Relaxed structures: SiGe

In SiGe, one Si atom in 16 was replaced by Al, Ga or Bi. All runs used one cell of 32 atoms, in which the atoms and the lattice relaxed.

SiGe (Pmmn), relaxed in HSE06:
{"group": "Pmmn", "origin": 2, "cell": {"a": 3.911, "b": 6.459, "c": 6.781}, "sites": [["Ge", "4e", 0.25, 0.56, 0.5897], ["Si", "4e", 0.25, 0.0654, 0.9228]]}

Al substituting for Si in SiGe (Pmmn), 1 in 16, relaxed in r2SCAN:
32
Lattice="0 6.5004 -6.7954 0 -6.4987 -6.7938 -7.8024 6.4995 -0.0008" pbc="T T T"
Ge -0.033 -2.014 -10.81
Ge -3.895 2.034 -10.826
Ge -3.868 4.485 -10.811
Ge -7.795 8.538 -10.797
Ge -1.972 -1.221 -9.559
Ge -5.852 1.238 -9.602
Ge -1.954 1.232 -9.574
Ge -5.852 5.245 -9.598
Ge -1.929 5.278 -9.56
Ge -5.852 7.691 -9.572
Si -1.962 -2.051 -7.311
Si -5.852 2.046 -7.326
Si -1.934 2.067 -7.319
Si -5.852 4.431 -7.333
Si -1.939 4.449 -7.312
Si -5.852 8.495 -7.318
Si -0.022 -5.285 -6.255
Si -0.007 -1.219 -6.285
Si -3.88 1.215 -6.256
Si -3.894 5.28 -6.286
Si -7.799 7.655 -6.276
Si -3.905 7.655 -6.276
Si -3.853 -1.149 -6.237
Si -0.049 5.35 -6.238
Ge -3.909 2.038 -4.001
Ge -0.007 2.034 -4.031
Ge -7.788 4.488 -4.029
Ge -3.916 4.488 -4.029
Ge -1.947 1.231 -2.78
Ge -5.852 5.299 -2.799
Si -1.967 2.066 -0.524
Al -5.852 4.432 -0.508

Al substituting for Si in SiGe (Pmmn), 1 in 16, relaxed in PBEsol:
32
Lattice="0 6.4883 -6.7853 0 -6.4864 -6.7836 -7.7948 6.4873 -0.0009" pbc="T T T"
Ge -0.036 -2.007 -10.797
Ge -3.891 2.03 -10.814
Ge -3.861 4.48 -10.798
Ge -7.787 8.522 -10.781
Ge -5.846 1.24 -9.586
Ge -1.953 1.231 -9.558
Ge -5.846 5.229 -9.584
Ge -5.846 7.674 -9.556
Ge -1.972 -1.221 -9.541
Ge -1.925 5.266 -9.542
Si -1.962 -2.048 -7.296
Si -5.846 2.042 -7.312
Si -1.93 2.064 -7.305
Si -5.846 4.422 -7.32
Si -1.935 4.44 -7.297
Si -5.846 8.475 -7.303
Si -0.007 -1.22 -6.281
Si -3.875 1.217 -6.25
Si -3.89 5.267 -6.282
Si -7.792 7.636 -6.27
Si -3.9 7.636 -6.27
Si -0.022 -5.27 -6.249
Si -3.849 -1.142 -6.233
Si -0.049 5.345 -6.233
Ge -3.906 2.034 -3.996
Ge -0.007 2.029 -4.03
Ge -7.778 4.483 -4.025
Ge -3.914 4.483 -4.025
Ge -1.945 1.231 -2.774
Ge -5.846 5.287 -2.788
Si -1.968 2.063 -0.52
Al -5.846 4.421 -0.496

Al substituting for Si in SiGe (Pmmn), 1 in 16, relaxed in HSE06:
32
Lattice="0 6.4894 -6.7959 0 -6.4858 -6.7925 -7.8357 6.4876 -0.0017" pbc="T T T"
Ge -0.032 -2.004 -10.806
Ge -3.911 2.029 -10.821
Ge -3.885 4.483 -10.808
Ge -7.829 8.52 -10.794
Ge -1.978 -1.222 -9.561
Ge -5.877 1.241 -9.605
Ge -1.962 1.235 -9.577
Ge -5.877 5.233 -9.603
Ge -1.94 5.266 -9.563
Ge -5.877 7.683 -9.577
Si -1.965 -2.042 -7.304
Si -5.877 2.04 -7.321
Si -1.943 2.063 -7.314
Si -5.877 4.427 -7.329
Si -1.953 4.445 -7.306
Si -5.877 8.476 -7.315
Si -0.022 -5.272 -6.259
Si -0.004 -1.218 -6.288
Si -3.896 1.215 -6.261
Si -3.914 5.269 -6.29
Si -7.832 7.645 -6.281
Si -3.921 7.645 -6.281
Si -3.867 -1.151 -6.245
Si -0.051 5.337 -6.247
Ge -3.924 2.03 -3.998
Ge -0.007 2.027 -4.027
Ge -7.823 4.484 -4.024
Ge -3.93 4.484 -4.024
Ge -1.956 1.233 -2.783
Ge -5.877 5.284 -2.807
Si -1.975 2.061 -0.52
Al -5.877 4.428 -0.501

Ga substituting for Si in SiGe (Pmmn), 1 in 16, relaxed in r2SCAN:
32
Lattice="0 6.4884 -6.7871 0 -6.4877 -6.7865 -7.7935 6.4881 -0.0003" pbc="T T T"
Ge -0.026 -2.01 -10.803
Ge -3.894 2.03 -10.81
Ge -3.87 4.478 -10.803
Ge -7.787 8.519 -10.788
Ge -1.966 -1.222 -9.552
Ge -5.845 1.228 -9.585
Ge -1.952 1.229 -9.565
Ge -5.845 5.242 -9.583
Ge -1.931 5.266 -9.552
Ge -5.845 7.687 -9.557
Si -1.961 -2.046 -7.302
Si -5.845 2.043 -7.317
Si -1.936 2.061 -7.31
Si -5.845 4.426 -7.323
Si -1.935 4.442 -7.303
Si -5.845 8.511 -7.311
Si -0.016 -5.286 -6.252
Si -0.006 -1.21 -6.273
Si -3.88 1.203 -6.252
Si -3.891 5.278 -6.274
Si -7.787 7.653 -6.269
Si -3.904 7.653 -6.269
Si -3.877 -1.165 -6.247
Si -0.02 5.323 -6.248
Ge -3.903 2.031 -4.001
Ge -0.003 2.029 -4.024
Ge -7.777 4.479 -4.019
Ge -3.913 4.479 -4.019
Ge -1.945 1.229 -2.778
Ge -5.845 5.276 -2.77
Si -1.961 2.061 -0.523
Ga -5.845 4.417 -0.5

Ga substituting for Si in SiGe (Pmmn), 1 in 16, relaxed in PBEsol:
32
Lattice="0 6.477 -6.7779 0 -6.4763 -6.7773 -7.7845 6.4767 -0.0003" pbc="T T T"
Ge -0.029 -2.003 -10.792
Ge -3.889 2.026 -10.8
Ge -3.863 4.474 -10.792
Ge -7.777 8.504 -10.775
Ge -5.838 1.228 -9.57
Ge -5.838 5.228 -9.57
Ge -1.966 -1.222 -9.535
Ge -1.95 1.228 -9.549
Ge -1.927 5.255 -9.535
Ge -5.838 7.671 -9.542
Si -1.961 -2.043 -7.288
Si -5.838 2.04 -7.304
Si -1.932 2.059 -7.297
Si -5.838 4.417 -7.31
Si -1.932 4.433 -7.288
Si -5.838 8.495 -7.298
Si -0.006 -1.21 -6.27
Si -3.886 5.267 -6.27
Si -7.778 7.636 -6.265
Si -3.899 7.636 -6.265
Si -0.017 -5.274 -6.247
Si -3.874 -1.16 -6.244
Si -3.876 1.203 -6.248
Si -0.018 5.317 -6.244
Ge -3.899 2.027 -3.997
Ge -0.003 2.025 -4.023
Ge -7.766 4.474 -4.015
Ge -3.911 4.474 -4.015
Ge -1.942 1.228 -2.772
Ge -5.838 5.264 -2.758
Si -1.961 2.058 -0.519
Ga -5.838 4.406 -0.491

Ga substituting for Si in SiGe (Pmmn), 1 in 16, relaxed in HSE06:
32
Lattice="0 6.4812 -6.7902 0 -6.4779 -6.787 -7.8271 6.4796 -0.0016" pbc="T T T"
Ge -0.027 -2.001 -10.801
Ge -3.91 2.026 -10.811
Ge -3.886 4.479 -10.803
Ge -7.821 8.507 -10.789
Ge -1.973 -1.222 -9.556
Ge -5.87 1.233 -9.592
Ge -1.96 1.233 -9.57
Ge -5.87 5.232 -9.592
Ge -1.94 5.258 -9.558
Ge -5.87 7.681 -9.566
Si -1.965 -2.039 -7.298
Si -5.87 2.038 -7.315
Si -1.944 2.058 -7.308
Si -5.87 4.424 -7.322
Si -1.949 4.44 -7.3
Si -5.87 8.491 -7.31
Si -0.018 -5.274 -6.257
Si -3.886 -1.163 -6.253
Si -0.003 -1.211 -6.279
Si -3.896 1.206 -6.259
Si -3.91 5.269 -6.281
Si -0.028 5.316 -6.255
Si -7.821 7.645 -6.276
Si -3.92 7.645 -6.276
Ge -3.919 2.025 -3.998
Ge -0.004 2.024 -4.022
Ge -7.813 4.478 -4.016
Ge -3.928 4.478 -4.016
Ge -1.953 1.231 -2.782
Ge -5.87 5.268 -2.784
Si -1.97 2.057 -0.52
Ga -5.87 4.416 -0.495

Bi substituting for Si in SiGe (Pmmn), 1 in 16, relaxed in r2SCAN:
32
Lattice="0 6.5072 -6.8144 0 -6.4994 -6.807 -7.9334 6.5033 -0.0037" pbc="T T T"
Ge -0.043 -2.012 -10.775
Ge -3.948 2.033 -10.839
Ge -0.006 2.031 -10.802
Ge -3.923 4.491 -10.779
Ge -5.95 7.696 -9.653
Ge -2.01 -1.212 -9.582
Ge -1.99 1.25 -9.604
Ge -5.95 1.313 -9.636
Ge -5.95 5.237 -9.63
Ge -1.956 5.291 -9.585
Si -1.963 -2.055 -7.34
Si -5.95 2.034 -7.325
Si -1.965 2.065 -7.336
Si -5.95 4.44 -7.345
Si -2.004 4.448 -7.344
Si -5.95 8.29 -7.341
Si -0.036 -5.244 -6.268
Si -0.002 -1.235 -6.319
Si -0.029 1.149 -6.28
Si -3.93 1.259 -6.271
Si -3.965 5.268 -6.322
Si -3.938 7.653 -6.283
Si -3.733 -1.095 -6.154
Si -0.234 5.409 -6.158
Ge -0.035 -2.019 -4.052
Ge -3.931 4.484 -4.056
Ge -3.961 2.027 -3.991
Ge -0.019 2.029 -4.028
Ge -5.95 5.375 -3.058
Ge -1.977 1.246 -2.793
Si -2.002 2.061 -0.525
Bi -5.95 4.459 -0.513

Bi substituting for Si in SiGe (Pmmn), 1 in 16, relaxed in PBEsol:
32
Lattice="0 6.4958 -6.8083 0 -6.4839 -6.797 -7.9221 6.4899 -0.0056" pbc="T T T"
Ge -0.043 -2.004 -10.761
Ge -3.942 2.03 -10.829
Ge -0.006 2.027 -10.791
Ge -3.918 4.486 -10.767
Ge -2.009 -1.207 -9.567
Ge -5.942 1.322 -9.62
Ge -1.988 1.252 -9.59
Ge -5.942 5.225 -9.615
Ge -1.952 5.283 -9.573
Ge -5.942 7.684 -9.642
Si -1.964 -2.052 -7.33
Si -5.942 2.036 -7.312
Si -1.961 2.063 -7.325
Si -5.942 4.434 -7.333
Si -1.998 4.438 -7.336
Si -5.942 8.269 -7.33
Si -0.034 -5.227 -6.263
Si -0.004 -1.233 -6.315
Si -0.032 1.145 -6.273
Si -3.927 1.263 -6.268
Si -3.957 5.257 -6.321
Si -3.929 7.635 -6.279
Si -0.23 5.403 -6.152
Si -3.731 -1.086 -6.146
Ge -0.039 -2.014 -4.052
Ge -3.922 4.476 -4.057
Ge -3.955 2.021 -3.988
Ge -0.019 2.024 -4.027
Ge -5.942 5.369 -3.061
Ge -1.973 1.246 -2.788
Si -2 2.057 -0.522
Bi -5.942 4.448 -0.516

Bi substituting for Si in SiGe (Pmmn), 1 in 16, relaxed in HSE06:
32
Lattice="0 6.4989 -6.8232 0 -6.5063 -6.8303 -7.9236 6.5026 0.0035" pbc="T T T"
Ge -3.943 2.02 -10.866
Ge -0.042 -2.024 -10.805
Ge -0.006 2.017 -10.83
Ge -3.92 4.479 -10.802
Ge -5.943 1.299 -9.657
Ge -5.943 7.687 -9.662
Ge -2.006 -1.225 -9.605
Ge -1.987 1.24 -9.622
Ge -5.943 5.225 -9.643
Ge -1.956 5.278 -9.601
Si -1.96 -2.063 -7.357
Si -5.943 4.435 -7.352
Si -2.002 4.44 -7.353
Si -5.943 2.024 -7.343
Si -1.963 2.056 -7.349
Si -5.943 8.287 -7.349
Si -0.036 -5.252 -6.286
Si -0.006 -1.24 -6.333
Si -0.03 1.142 -6.29
Si -3.925 1.25 -6.282
Si -3.956 5.262 -6.33
Si -3.932 7.645 -6.287
Si -3.729 -1.102 -6.17
Si -0.233 5.401 -6.166
Ge -0.041 -2.025 -4.068
Ge -3.921 4.478 -4.065
Ge -3.956 2.021 -4.004
Ge -0.019 2.023 -4.04
Ge -5.943 5.365 -3.063
Ge -1.975 1.244 -2.795
Si -1.999 2.059 -0.522
Bi -5.943 4.464 -0.514
